Relaxed structures from a DFT study of interstitial Si in ZrO2 (Pca21)

They can include metastable forms and reference structures, such as a clean host or a free molecule. Learned potentials proposed many of the starting structures, and made any amorphous part.

A periodic cell (O128SiZr64), relaxed in r2SCAN:
193
Lattice="0 10.1442 10.1948 0 10.1442 -10.1948 -10.5722 10.1442 0" pbc="T T T"
O -1.274 10.336 -8.915
O -3.863 15.048 -8.939
O -6.505 15.412 -8.931
O -9.325 19.84 -8.807
O -1.946 13.042 -8.348
O -7.233 18.069 -8.336
Zr -2.815 11.324 -7.651
Zr -5.444 14.04 -7.676
Zr -0.22 8.907 -7.604
Zr -8.115 16.373 -7.644
O -1.442 10.315 -6.357
O -4.065 15.031 -6.388
O -6.701 15.407 -6.379
O -9.358 20.117 -6.342
O -5.982 13.025 -5.866
O -0.714 7.941 -5.753
O -3.353 12.329 -5.817
O -0.708 13.024 -5.826
O -8.635 17.397 -5.803
O -3.357 17.408 -5.844
O -5.99 18.115 -5.813
O -8.649 22.468 -5.768
Zr -2.494 8.957 -5.081
Zr -5.124 11.343 -5.1
Zr -7.753 14.033 -5.127
Zr -2.477 14.026 -5.114
Zr -10.395 16.379 -5.084
Zr -5.127 16.402 -5.114
Zr -7.772 19.118 -5.105
Zr -10.415 21.469 -5.085
O -1.187 5.237 -3.795
O -3.87 9.954 -3.814
O -6.511 10.308 -3.801
O -1.226 10.328 -3.809
O -9.125 15.008 -3.806
O -3.857 15.04 -3.847
O -6.511 15.419 -3.833
O -1.219 15.398 -3.832
O -9.151 20.092 -3.808
O -3.865 20.099 -3.822
O -6.507 20.484 -3.821
O -9.142 25.163 -3.834
O -7.16 12.992 -3.379
O -4.556 12.343 -3.282
O -1.93 13.028 -3.279
O -9.867 17.395 -3.256
O -4.576 17.407 -3.282
O -7.223 18.112 -3.264
O -1.938 18.104 -3.294
O -7.236 23.188 -3.252
O -1.948 7.952 -3.249
O -9.878 22.462 -3.246
Zr -8.168 11.326 -2.834
Zr -2.8 11.325 -2.565
Zr -0.149 14.033 -2.558
Zr -5.422 14.056 -2.578
Zr -8.087 16.404 -2.551
Zr -2.793 16.398 -2.576
Zr -5.451 19.106 -2.555
Zr -8.093 21.478 -2.552
Zr -0.123 3.86 -2.511
Zr -2.782 6.24 -2.533
Zr -5.435 8.919 -2.548
Zr -0.16 8.956 -2.548
O -1.417 5.236 -1.259
O -4.107 9.987 -1.268
O -1.433 10.332 -1.269
O -9.338 15.066 -1.256
O -4.005 15.063 -1.31
O -1.394 15.429 -1.285
O -6.667 15.473 -1.277
O -9.361 20.106 -1.273
O -4.069 20.107 -1.276
O -6.711 20.487 -1.274
O -9.339 25.166 -1.281
O -6.818 10.627 -1.186
O -8.653 12.51 -1.093
O -0.68 2.839 -0.699
O -3.376 7.286 -0.74
O -6.035 8.031 -0.73
O -0.716 7.951 -0.721
O -3.288 12.349 -0.724
O -0.688 13.052 -0.718
O -5.813 13.215 -0.734
O -8.63 17.425 -0.716
O -3.342 17.419 -0.747
O -5.973 18.128 -0.702
O -0.704 18.105 -0.718
O -8.626 22.472 -0.71
O -3.339 22.471 -0.719
O -5.984 23.185 -0.725
O -8.665 27.532 -0.718
Zr -2.471 3.867 0.005
Zr -5.135 6.277 -0.02
Zr -2.484 8.972 -0.005
Zr -10.405 11.236 0.046
Zr -5 11.432 0.046
Si -7.686 11.584 -0.048
Zr -2.46 14.079 -0.018
Zr -10.4 16.404 -0.003
Zr -5.088 16.418 -0.028
Zr -7.762 19.116 -0.005
Zr -2.492 19.113 -0.013
Zr -10.409 21.481 -0.008
Zr -5.125 21.476 -0.014
Zr -7.761 24.182 -0.017
Zr -10.414 26.54 -0.002
Zr -7.853 8.914 0.093
Zr -7.667 14.14 0.094
O -1.21 5.258 1.28
O -3.82 9.998 1.288
O -6.469 10.27 1.267
O -1.202 10.331 1.272
O -9.151 15.039 1.287
O -3.861 15.038 1.272
O -1.236 15.399 1.272
O -6.483 15.463 1.292
O -9.141 20.108 1.255
O -3.877 20.097 1.276
O -6.499 20.489 1.278
O -9.153 25.137 1.267
O -4.577 7.279 1.801
O -1.937 7.949 1.805
O -9.892 12.303 1.826
O -1.941 13.032 1.806
O -9.853 17.404 1.822
O -4.572 17.409 1.824
O -1.953 18.085 1.818
O -9.87 22.465 1.844
O -4.569 22.487 1.807
O -7.221 23.179 1.818
O -4.596 12.35 1.878
O -7.23 18.123 1.856
O -9.917 27.445 1.889
O -7.29 13.245 2.217
Zr -0.161 3.891 2.547
Zr -2.802 6.25 2.53
Zr -0.157 8.948 2.517
Zr -0.166 14.033 2.53
Zr -5.44 19.11 2.537
Zr -8.081 21.47 2.53
Zr -5.431 8.954 2.564
Zr -8.136 11.333 2.557
Zr -2.778 11.347 2.565
Zr -5.443 14.068 2.613
Zr -8.085 16.405 2.556
Zr -2.808 16.391 2.552
O -1.423 5.256 3.817
O -4.062 9.961 3.827
O -1.429 10.308 3.805
O -6.704 10.356 3.82
O -9.354 15.036 3.825
O -4.037 15.038 3.85
O -1.412 15.405 3.836
O -9.348 20.084 3.77
O -4.077 20.114 3.829
O -6.707 20.48 3.831
O -9.347 25.141 3.834
O -6.673 15.475 3.859
O -0.729 13.009 4.325
O -0.709 7.949 4.361
O -3.327 12.326 4.4
O -8.64 17.394 4.375
O -3.353 17.414 4.373
O -5.973 18.113 4.386
O -8.62 22.439 4.388
O -5.92 13.092 4.502
Zr -10.446 21.443 5.003
Zr -2.49 8.954 5.086
Zr -5.118 11.33 5.108
Zr -7.75 14.03 5.065
Zr -2.459 14.032 5.116
Zr -10.417 16.395 5.091
Zr -5.116 16.402 5.101
Zr -7.747 19.069 5.051
O -9.199 20.044 6.27
O -1.227 10.34 6.352
O -3.846 15.047 6.384
O -6.501 15.417 6.388
O -9.889 22.48 6.786
O -4.57 12.328 6.949
O -1.922 13.033 6.945
O -9.874 17.386 6.926
O -4.578 17.422 6.933
O -7.229 18.103 6.92
Zr -0.177 8.951 7.622
Zr -2.797 11.326 7.639
Zr -5.448 14.036 7.636
Zr -8.098 16.389 7.632
O -9.354 20.115 8.837
O -1.431 10.306 8.91
O -4.069 15.04 8.924
O -6.702 15.431 8.923

A periodic cell (O128SiZr64, charge -2), relaxed in r2SCAN:
193
Lattice="0 10.1442 10.1948 0 10.1442 -10.1948 -10.5722 10.1442 0" pbc="T T T"
O -3.925 15.077 -8.955
O -6.527 15.417 -8.923
O -2.114 13.266 -8.381
O -7.207 18.09 -8.372
Zr -0.146 9.007 -7.65
Zr -2.775 11.371 -7.674
Zr -5.443 14.044 -7.669
Si -0.18 11.691 -7.57
Zr -8.1 16.404 -7.646
O -4.064 15.036 -6.383
O -6.694 15.39 -6.373
O -1.416 10.284 -6.309
O -9.2 19.859 -6.278
O -0.703 7.921 -5.809
O -3.291 12.335 -5.814
O -5.966 13.024 -5.83
O -8.583 17.297 -5.752
O -3.367 17.411 -5.829
O -5.984 18.083 -5.829
O -8.508 22.409 -5.667
O -0.612 13.29 -5.356
Zr -2.47 8.94 -5.089
Zr -5.098 11.328 -5.118
Zr -7.759 14.031 -5.114
Zr -10.398 16.391 -5.099
Zr -5.123 16.383 -5.103
Zr -7.733 19.061 -5.074
Zr -2.484 14.046 -5.038
Zr -10.335 21.503 -5.022
O -1.218 5.251 -3.826
O -3.861 9.953 -3.821
O -6.49 10.323 -3.848
O -1.219 10.35 -3.788
O -9.144 14.998 -3.805
O -3.891 15.035 -3.804
O -6.512 15.398 -3.808
O -1.255 15.487 -3.776
O -9.133 20.107 -3.772
O -3.861 20.105 -3.833
O -6.494 20.464 -3.81
O -9.146 25.181 -3.804
O -1.928 7.958 -3.253
O -4.59 12.323 -3.269
O -7.215 13.006 -3.309
O -9.869 17.394 -3.251
O -4.587 17.408 -3.279
O -1.974 18.113 -3.281
O -7.224 18.077 -3.218
O -7.22 23.192 -3.223
O -2.014 13.087 -3.13
O -9.844 22.466 -3.139
Zr -0.17 3.869 -2.56
Zr -2.798 6.252 -2.557
Zr -5.443 8.96 -2.57
Zr -8.088 11.311 -2.607
Zr -0.189 14.044 -2.574
Zr -0.153 8.968 -2.542
Zr -2.809 11.318 -2.536
Zr -5.478 14.013 -2.535
Zr -8.102 16.37 -2.532
Zr -2.821 16.397 -2.536
Zr -5.453 19.091 -2.546
Zr -8.074 21.476 -2.521
O -1.417 5.265 -1.282
O -4.071 9.948 -1.276
O -6.714 10.331 -1.296
O -1.425 10.331 -1.259
O -4.099 14.987 -1.268
O -1.441 15.383 -1.26
O -4.075 20.093 -1.29
O -6.704 20.464 -1.258
O -9.369 25.17 -1.269
O -9.384 15.006 -1.247
O -6.76 15.357 -1.242
O -9.349 20.093 -1.25
O -8.645 12.322 -0.852
O -0.77 2.821 -0.804
O -0.738 18.05 -0.8
O -3.344 7.259 -0.725
O -5.985 7.96 -0.745
O -0.704 7.969 -0.702
O -3.358 12.305 -0.687
O -6.023 13.008 -0.695
O -0.693 13.031 -0.693
O -3.378 17.324 -0.711
O -8.639 17.403 -0.719
O -5.989 18.082 -0.708
O -8.604 22.451 -0.66
O -3.367 22.472 -0.743
O -5.992 23.182 -0.714
O -8.631 27.538 -0.724
Zr -10.422 11.268 -0.126
Zr -2.535 19.075 -0.058
Zr -2.502 3.903 -0.019
Zr -5.141 6.256 -0.019
Zr -7.756 8.958 -0.021
Zr -2.481 8.958 0
Zr -5.136 11.315 0.001
Zr -2.484 14.02 -0.012
Zr -10.41 16.405 0.003
Zr -5.152 16.357 0.007
Zr -7.767 19.099 0.002
Zr -10.406 21.476 -0.001
Zr -5.122 21.472 -0.003
Zr -7.778 24.185 0
Zr -10.421 26.554 0.002
Zr -7.839 13.963 0.061
O -1.292 20.26 1.049
O -9.102 9.959 1.218
O -1.265 5.362 1.264
O -3.857 9.958 1.273
O -6.492 10.305 1.27
O -1.215 10.341 1.271
O -3.869 15.008 1.275
O -9.144 15.115 1.293
O -6.514 15.368 1.297
O -1.218 15.389 1.272
O -9.144 20.098 1.279
O -3.892 20.083 1.261
O -6.512 20.482 1.276
O -9.154 25.162 1.284
O -9.776 12.596 1.465
O -4.579 7.284 1.8
O -4.59 12.317 1.84
O -1.943 13.027 1.83
O -9.865 17.433 1.842
O -4.599 17.383 1.831
O -7.215 18.106 1.826
O -1.938 18.051 1.818
O -9.869 22.462 1.846
O -4.593 22.489 1.8
O -7.227 23.186 1.835
O -9.831 27.558 1.808
O -1.955 7.994 1.859
O -7.234 12.993 1.89
Zr -2.837 6.269 2.519
Zr -5.44 8.968 2.537
Zr -0.162 8.972 2.543
Zr -2.802 11.326 2.534
Zr -0.162 14.031 2.535
Zr -2.798 16.396 2.531
Zr -5.423 19.116 2.531
Zr -8.081 21.471 2.533
Zr -8.121 11.264 2.645
Zr -5.452 14.013 2.558
Zr -8.078 16.416 2.555
Zr -0.233 4.032 2.658
O -4.05 9.951 3.818
O -6.651 10.334 3.83
O -1.42 10.339 3.806
O -4.065 15.016 3.827
O -6.696 15.414 3.837
O -1.419 15.396 3.815
O -9.338 20.102 3.807
O -4.05 20.103 3.821
O -6.692 20.479 3.812
O -9.355 25.14 3.825
O -1.442 5.343 3.853
O -9.317 15.041 3.853
O -0.69 7.982 4.407
O -3.342 12.324 4.371
O -0.707 13.023 4.362
O -5.955 13.055 4.417
O -8.636 17.413 4.382
O -3.349 17.392 4.375
O -5.981 18.099 4.37
O -8.616 22.468 4.372
Zr -2.487 8.962 5.072
Zr -5.116 11.322 5.09
Zr -7.744 14.046 5.123
Zr -2.48 14.036 5.073
Zr -10.41 16.409 5.118
Zr -5.114 16.395 5.084
Zr -7.751 19.106 5.073
Zr -10.408 21.468 5.064
O -1.223 10.335 6.324
O -9.149 20.087 6.336
O -3.855 15.026 6.368
O -6.498 15.407 6.381
O -4.589 12.332 6.923
O -1.946 13.025 6.886
O -9.859 17.4 6.92
O -4.572 17.404 6.917
O -7.221 18.1 6.914
O -9.878 22.46 6.887
Zr -0.192 8.948 7.591
Zr -2.806 11.336 7.616
Zr -5.445 14.03 7.644
Zr -8.092 16.405 7.651
O -1.439 10.297 8.825
O -4.075 15.044 8.905
O -6.715 15.406 8.924
O -9.352 20.054 8.868

A periodic cell (O128SiZr64, charge -1, atomic moments summing to 0.7 μB), relaxed in r2SCAN:
193
Lattice="0 10.1442 10.1948 0 10.1442 -10.1948 -10.5722 10.1442 0" pbc="T T T"
O -3.931 15.082 -8.961
O -1.143 10.561 -8.904
O -6.542 15.429 -8.934
O -2.138 13.254 -8.39
O -7.221 18.099 -8.373
Si -0.313 11.523 -7.655
Zr -5.466 14.08 -7.671
Zr -8.091 16.396 -7.651
Zr -0.069 8.921 -7.558
Zr -2.922 11.438 -7.594
O -4.072 15.04 -6.377
O -6.694 15.399 -6.373
O -1.426 10.282 -6.35
O -9.166 19.845 -6.26
O -0.7 7.924 -5.778
O -3.34 12.353 -5.76
O -5.991 13.027 -5.845
O -8.589 17.305 -5.762
O -3.36 17.41 -5.821
O -5.98 18.088 -5.83
O -8.585 22.436 -5.77
O -0.642 13.257 -5.406
Zr -2.49 8.957 -5.083
Zr -5.145 11.344 -5.083
Zr -7.763 14.035 -5.119
Zr -10.388 16.377 -5.096
Zr -5.124 16.393 -5.1
Zr -7.708 19.06 -5.058
Zr -10.363 21.496 -5.058
Zr -2.495 14.073 -5.025
O -1.233 5.264 -3.837
O -3.875 9.961 -3.812
O -6.506 10.312 -3.846
O -1.236 10.362 -3.805
O -9.156 14.998 -3.815
O -3.902 15.044 -3.793
O -6.52 15.407 -3.811
O -1.263 15.483 -3.784
O -9.141 20.113 -3.782
O -3.857 20.113 -3.824
O -6.489 20.465 -3.807
O -9.158 25.178 -3.821
O -1.943 7.972 -3.257
O -7.206 13.013 -3.319
O -9.871 17.396 -3.252
O -4.581 17.416 -3.271
O -1.963 18.116 -3.267
O -7.226 23.176 -3.263
O -4.61 12.326 -3.241
O -7.218 18.084 -3.203
O -9.854 22.474 -3.182
O -2.018 13.096 -3.133
Zr -0.184 3.889 -2.582
Zr -2.807 6.259 -2.569
Zr -5.44 8.956 -2.567
Zr -0.16 8.972 -2.551
Zr -8.064 11.302 -2.645
Zr -0.189 14.039 -2.578
Zr -2.817 11.327 -2.534
Zr -5.475 14.034 -2.527
Zr -8.11 16.38 -2.533
Zr -2.816 16.409 -2.54
Zr -5.439 19.104 -2.533
Zr -8.088 21.471 -2.531
O -1.421 5.277 -1.292
O -4.069 9.955 -1.272
O -6.705 10.345 -1.302
O -1.426 10.339 -1.263
O -9.382 15.006 -1.264
O -4.087 15.05 -1.261
O -1.434 15.418 -1.257
O -9.356 20.09 -1.255
O -4.063 20.103 -1.272
O -6.707 20.468 -1.258
O -9.363 25.164 -1.286
O -6.745 15.382 -1.249
O -8.622 12.334 -0.856
O -0.776 2.843 -0.842
O -5.986 7.963 -0.751
O -3.378 22.49 -0.751
O -3.354 7.264 -0.735
O -0.708 7.967 -0.707
O -3.362 12.328 -0.69
O -6.009 13.034 -0.695
O -0.695 13.048 -0.694
O -8.637 17.393 -0.706
O -3.353 17.428 -0.707
O -5.982 18.097 -0.698
O -0.701 18.101 -0.738
O -8.62 22.455 -0.68
O -6.006 23.174 -0.737
O -8.626 27.531 -0.733
Zr -10.356 11.313 -0.283
Zr -2.509 3.917 -0.03
Zr -5.139 6.256 -0.027
Zr -7.754 8.957 -0.034
Zr -2.482 8.959 -0.005
Zr -5.14 11.323 -0.007
Zr -7.816 14.002 0.038
Zr -2.484 14.037 -0.01
Zr -10.422 16.388 0.003
Zr -5.149 16.385 0.02
Zr -7.774 19.097 0.004
Zr -2.485 19.086 0.005
Zr -10.41 21.479 -0.004
Zr -5.129 21.476 -0.016
Zr -7.781 24.179 -0.014
Zr -10.403 26.539 -0.013
O -9.141 9.944 1.17
O -1.266 5.339 1.268
O -3.866 9.966 1.272
O -6.507 10.308 1.258
O -1.22 10.343 1.274
O -3.863 15.038 1.276
O -9.166 15.054 1.288
O -6.516 15.375 1.288
O -1.228 15.428 1.275
O -9.145 20.104 1.276
O -3.847 20.121 1.279
O -6.505 20.481 1.28
O -9.165 25.155 1.267
O -9.9 12.458 1.468
O -4.585 7.287 1.799
O -4.599 12.325 1.833
O -1.951 13.041 1.825
O -9.872 17.425 1.831
O -4.565 17.419 1.821
O -7.216 18.093 1.828
O -1.901 18.162 1.82
O -9.882 22.466 1.844
O -4.644 22.518 1.792
O -7.248 23.2 1.832
O -9.824 27.522 1.81
O -1.96 7.99 1.852
O -7.275 12.981 1.859
Zr -2.839 6.268 2.516
Zr -5.449 8.976 2.53
Zr -0.167 8.969 2.541
Zr -2.807 11.331 2.533
Zr -0.17 14.038 2.529
Zr -8.113 16.392 2.538
Zr -2.795 16.422 2.529
Zr -5.444 19.12 2.541
Zr -8.095 21.482 2.536
Zr -8.158 11.228 2.605
Zr -5.472 14.008 2.554
Zr -0.292 3.93 2.678
O -1.454 5.319 3.844
O -4.054 9.952 3.819
O -6.659 10.344 3.824
O -1.43 10.344 3.819
O -9.355 15.029 3.834
O -4.07 15.04 3.802
O -6.721 15.408 3.825
O -1.423 15.41 3.808
O -9.359 20.107 3.8
O -6.722 20.478 3.818
O -9.351 25.137 3.814
O -4.099 20.122 3.851
O -0.7 7.98 4.403
O -3.361 12.338 4.353
O -0.71 13.034 4.361
O -5.976 13.055 4.403
O -8.654 17.401 4.367
O -3.351 17.411 4.356
O -5.993 18.096 4.358
O -8.63 22.465 4.389
Zr -2.493 8.966 5.08
Zr -5.122 11.323 5.083
Zr -7.77 14.038 5.1
Zr -2.487 14.04 5.062
Zr -10.422 16.395 5.096
Zr -5.128 16.395 5.073
Zr -7.773 19.088 5.06
Zr -10.422 21.472 5.072
O -9.156 20.086 6.309
O -1.223 10.337 6.363
O -3.867 15.029 6.351
O -6.509 15.405 6.364
O -4.584 12.332 6.92
O -1.952 13.027 6.867
O -9.866 17.394 6.915
O -4.578 17.406 6.901
O -7.227 18.097 6.907
O -9.884 22.443 6.925
Zr -0.186 8.927 7.587
Zr -2.811 11.347 7.629
Zr -5.456 14.031 7.628
Zr -8.089 16.396 7.633
O -9.307 20.044 8.807
O -1.429 10.301 8.908
O -4.078 15.046 8.892
O -6.714 15.404 8.91

A periodic cell (O128SiZr64, charge +1, atomic moments summing to 0.7 μB), relaxed in r2SCAN:
193
Lattice="0 10.1442 10.1948 0 10.1442 -10.1948 -10.5722 10.1442 0" pbc="T T T"
O -1.225 10.338 -8.914
O -3.88 15.031 -8.907
O -6.521 15.412 -8.892
O -9.166 20.099 -8.925
O -1.94 13.031 -8.364
O -7.24 18.101 -8.356
Zr -0.169 8.967 -7.654
Zr -2.805 11.334 -7.638
Zr -5.467 14.034 -7.647
Zr -8.103 16.403 -7.629
O -1.429 10.333 -6.366
O -4.056 15.006 -6.373
O -9.363 20.117 -6.387
O -6.709 15.413 -6.333
O -0.726 7.965 -5.812
O -3.354 12.33 -5.807
O -6.011 13.024 -5.818
O -0.715 13.042 -5.826
O -8.686 17.415 -5.779
O -3.349 17.406 -5.816
O -6.028 18.094 -5.819
O -8.642 22.478 -5.822
Zr -10.491 16.373 -5.186
Zr -5.089 16.391 -5.16
Zr -2.506 8.964 -5.09
Zr -5.126 11.31 -5.119
Zr -7.736 14.018 -5.065
Zr -2.48 14.044 -5.088
Zr -7.788 19.137 -5.135
Zr -10.43 21.479 -5.112
O -6.549 20.696 -3.885
O -1.31 5.259 -3.843
O -3.888 9.95 -3.823
O -6.518 10.348 -3.822
O -1.251 10.35 -3.822
O -9.339 14.938 -3.85
O -3.818 15.088 -3.805
O -6.342 15.345 -3.797
O -1.212 15.412 -3.819
O -9.229 20.092 -3.844
O -3.863 20.15 -3.849
O -9.169 25.192 -3.826
O -4.564 12.309 -3.294
O -7.236 13.039 -3.256
O -1.947 13.034 -3.26
O -4.746 17.486 -3.27
O -1.996 18.113 -3.257
O -7.263 18.486 -3.26
O -9.882 22.486 -3.289
O -1.97 7.988 -3.241
O -10.04 17.256 -3.19
O -7.277 23.239 -3.209
Si -8.969 16.095 -2.654
Zr -0.33 3.779 -2.572
Zr -2.84 6.257 -2.551
Zr -5.471 8.963 -2.556
Zr -0.195 8.996 -2.553
Zr -8.102 11.319 -2.553
Zr -2.8 11.316 -2.554
Zr -0.167 14.053 -2.561
Zr -5.424 19.413 -2.622
Zr -8.131 21.495 -2.573
Zr -5.386 13.929 -2.487
Zr -2.825 16.406 -2.508
Zr -6.67 16.849 -2.281
O -9.537 15.126 -1.381
O -1.509 5.243 -1.266
O -4.063 9.93 -1.28
O -6.734 10.306 -1.279
O -1.408 10.318 -1.287
O -1.407 15.418 -1.276
O -9.356 20.108 -1.281
O -4.05 20.131 -1.252
O -6.693 20.537 -1.283
O -9.361 25.173 -1.27
O -3.979 14.919 -1.236
O -6.613 15.222 -1.063
O -0.759 2.859 -0.74
O -3.359 7.254 -0.693
O -6.002 7.959 -0.711
O -0.7 7.971 -0.718
O -3.335 12.287 -0.712
O -8.676 12.361 -0.742
O -6.007 12.899 -0.733
O -0.701 13.022 -0.731
O -8.589 17.399 -0.707
O -3.33 17.38 -0.681
O -5.977 18.114 -0.725
O -0.71 18.109 -0.714
O -8.644 22.477 -0.718
O -3.369 22.496 -0.724
O -5.994 23.204 -0.679
O -8.651 27.551 -0.719
Zr -2.523 3.905 0.01
Zr -5.149 6.259 0.007
Zr -7.778 8.951 -0.004
Zr -2.488 8.951 -0.01
Zr -10.424 11.317 -0.009
Zr -5.111 11.268 0.008
Zr -2.447 14.005 -0.006
Zr -10.443 16.452 0.046
Zr -7.785 19.109 -0.008
Zr -2.484 19.104 0.01
Zr -10.405 21.471 -0.003
Zr -5.134 21.508 0.028
Zr -7.781 24.185 -0.004
Zr -10.416 26.543 0
Zr -7.752 13.953 0.087
Zr -5.035 16.325 0.103
O -9.152 15.031 1.231
O -1.227 5.262 1.281
O -3.86 9.925 1.282
O -6.516 10.315 1.272
O -1.223 10.326 1.269
O -3.829 15.002 1.318
O -1.21 15.393 1.278
O -9.154 20.098 1.277
O -3.867 20.108 1.285
O -6.516 20.487 1.278
O -9.149 25.178 1.284
O -6.495 15.394 1.386
O -1.924 7.945 1.819
O -9.855 12.35 1.802
O -4.585 12.315 1.838
O -7.202 13.002 1.847
O -1.917 13.01 1.831
O -9.866 17.406 1.849
O -7.22 18.104 1.827
O -1.928 18.109 1.833
O -9.86 22.469 1.828
O -4.582 22.484 1.846
O -7.229 23.174 1.836
O -9.875 27.544 1.85
O -4.59 7.245 1.86
O -4.55 17.416 1.885
Zr -0.171 3.888 2.543
Zr -2.803 6.255 2.539
Zr -0.163 8.975 2.549
Zr -8.109 11.307 2.545
Zr -2.805 11.319 2.528
Zr -0.152 14.017 2.541
Zr -8.078 16.396 2.548
Zr -5.463 19.114 2.544
Zr -8.09 21.473 2.548
Zr -5.458 8.951 2.551
Zr -5.432 14.023 2.59
Zr -2.801 16.422 2.558
O -1.426 5.274 3.828
O -4.058 9.947 3.821
O -6.701 10.344 3.798
O -1.422 10.346 3.822
O -9.358 15.031 3.809
O -4.073 15.048 3.842
O -1.425 15.405 3.805
O -9.357 20.118 3.825
O -4.069 20.095 3.826
O -6.714 20.482 3.826
O -9.353 25.177 3.823
O -6.727 15.413 3.873
O -3.361 12.36 4.337
O -0.714 7.974 4.382
O -0.717 13.047 4.395
O -6.006 13.062 4.403
O -8.644 17.411 4.377
O -3.341 17.39 4.412
O -5.997 18.115 4.385
O -8.64 22.499 4.395
Zr -5.108 11.374 5.04
Zr -2.47 8.966 5.083
Zr -7.794 14.045 5.116
Zr -2.524 14.065 5.067
Zr -10.419 16.402 5.088
Zr -5.153 16.41 5.111
Zr -7.78 19.106 5.097
Zr -10.422 21.479 5.091
O -1.233 10.33 6.374
O -3.906 15.014 6.381
O -6.527 15.426 6.397
O -9.159 20.099 6.372
O -4.606 12.324 6.947
O -2.012 13.009 6.881
O -9.888 17.413 6.924
O -4.606 17.402 6.94
O -7.242 18.109 6.927
O -9.908 22.436 6.949
Zr -0.175 8.958 7.644
Zr -8.103 16.404 7.647
Zr -2.813 11.328 7.663
Zr -5.473 14.036 7.653
O -1.432 10.331 8.929
O -4.111 15.043 8.932
O -6.734 15.423 8.945
O -9.367 20.106 8.922
